Computed properties of Sc4Al3InO12 (P-1)

Sc4Al3InO12 was modelled from ScAlO3 (Pnma) by replacing 25% of the Al by In in an ordered pattern.

Method
We optimised the atoms and lattice with plane-wave HSE06, keeping the symmetry. For comparison we relaxed it with r2SCAN and the machine-learned potential SevenNet-0+D3(BJ).

Computing times, on virtual CPUs of a shared Intel Xeon server
Method | k-points | One run
HSE06 | 3×2×3 | 2.8 min on 1 CPU
r2SCAN | 4×3×5 | 2.2 min on 2 CPUs
DD-PBE0 | 3×2×3 | 2.7 min on 1 CPU
SevenNet-0+D3(BJ) | n/a | under 1 s on 1 CPU
One run is the wall time to compute the 20-atom cell from scratch, at fixed geometry with those k-points, plus any analysis of its bands, orbitals and charges, which differs between methods. One run of DD-PBE0 leaves out the run for its permittivity. Semilocal runs correct the energies, forces and stresses of HSE06 for a coarse k-mesh, and a single run's time leaves them out.

The HSE06 k-mesh is coarse, which can put its gap about 0.05 eV off.

Structure
The crystal is triclinic (P-1). Its primitive cell in POSCAR format:
Sc4Al3InO12
1.0
5.2887 -0.0587 0.0025
-0.0816 7.5454 0.0445
0.0024 0.0303 4.9823
O In Al Sc
12 1 3 4
Direct
0.4411 0.2546 0.6401
0.5589 0.7454 0.3599
0.0603 0.7303 0.1316
0.9397 0.2697 0.8684
0.1984 0.56 0.6924
0.8016 0.44 0.3076
0.3029 0.4362 0.1976
0.6971 0.5638 0.8024
0.6744 0.9206 0.7946
0.3256 0.0794 0.2054
0.7971 0.0833 0.3367
0.2029 0.9167 0.6633
0 0 0
0.5 0 0.5
0.5 0.5 0.5
0 0.5 0
0.0688 0.2641 0.4796
0.9312 0.7359 0.5204
0.4352 0.7361 0.9691
0.5648 0.2639 0.0309

Properties
Band gap (eV): HSE06 gives 6.39, r2SCAN gives 5.04
Formation energy (eV/atom): HSE06 gives −3.180, r2SCAN gives −3.333, SevenNet-0+D3(BJ) gives −3.163
Volume per atom (Å³): HSE06 gives 9.94, r2SCAN gives 9.97, SevenNet-0+D3(BJ) gives 10.04
Bulk modulus (GPa): SevenNet-0+D3(BJ) gives 192
Harmonic-mean electron mass (m_e): r2SCAN gives 3.252
Harmonic-mean hole mass (m_e): r2SCAN gives 1.87

In HSE06 the gap is indirect.

Stability
At 0 K, HSE06 finds no imaginary vibration at the zone centre.